Crystal record: MnCu2 (Pnma)

The starting structure is that of MnPd2 (Pnma), with Pd replaced by Cu.

The geometry is from PBE (GPAW, 550 eV cutoff) under symmetry constraints. Single-point runs followed with LDA (VASP). Values from the machine-learned potential SevenNet-0 follow a separate relaxation.

Computing times, on virtual CPUs of a shared server
Method | k-points | One run
PBE (GPAW) | 6×9×4 | 12 min on 8 CPUs
LDA (VASP) | 6×9×4 | not given
SevenNet-0 | n/a | under 1 s on 1 CPU
One run is the wall time to compute the 12-atom cell from scratch, at fixed geometry with those k-points, plus any analysis of its bands, orbitals and charges, which differs between methods.

The density of states is a broadened average over interpolated bands, and can be 20% or more from the value at the Fermi level itself. The formation energy's elemental references include antiferromagnetic fcc Mn. Bulk MnCu2 was computed with one antiparallel order, which can lower its symmetry. At its relaxed geometry under PBE, the parallel order ends about 200 meV per magnetic atom higher, and no other order was tried. The k-mesh alone can make changes of about 3% in the density of states, so its trend here is hardly resolved.

The crystal is orthorhombic (Pnma). Its primitive cell in extended XYZ format, in Å:
12
Lattice="5.2232 0 0 0 3.6631 0 0 0 7.8887" pbc="T T T"
Mn 0.625 0.916 7.284
Mn 3.236 0.916 4.549
Mn 4.599 2.747 0.605
Mn 1.987 2.747 3.34
Cu 0.636 0.916 4.626
Cu 3.247 0.916 7.207
Cu 4.588 2.747 3.263
Cu 1.976 2.747 0.681
Cu 0.669 0.916 2.002
Cu 3.281 0.916 1.942
Cu 4.554 2.747 5.887
Cu 1.942 2.747 5.946

Property | Method and value
Formation energy (eV/atom) | PBE gives 0.103, SevenNet-0 gives 0.164
Volume per atom (Å³) | PBE gives 12.58, SevenNet-0 gives 12.74
Bulk modulus (GPa) | SevenNet-0 gives 82
Density of states within 0.4 eV of E_F (states/eV per atom) | PBE gives 0.63, LDA gives 0.72

It has no band gap in PBE, and the states at the Fermi level are mainly Mn d and Cu d.

At 0 K, SevenNet-0 finds it unstable, with imaginary vibration in a supercell of 48 atoms (down to 28i cm⁻¹). In PBE it is unstable against its elements.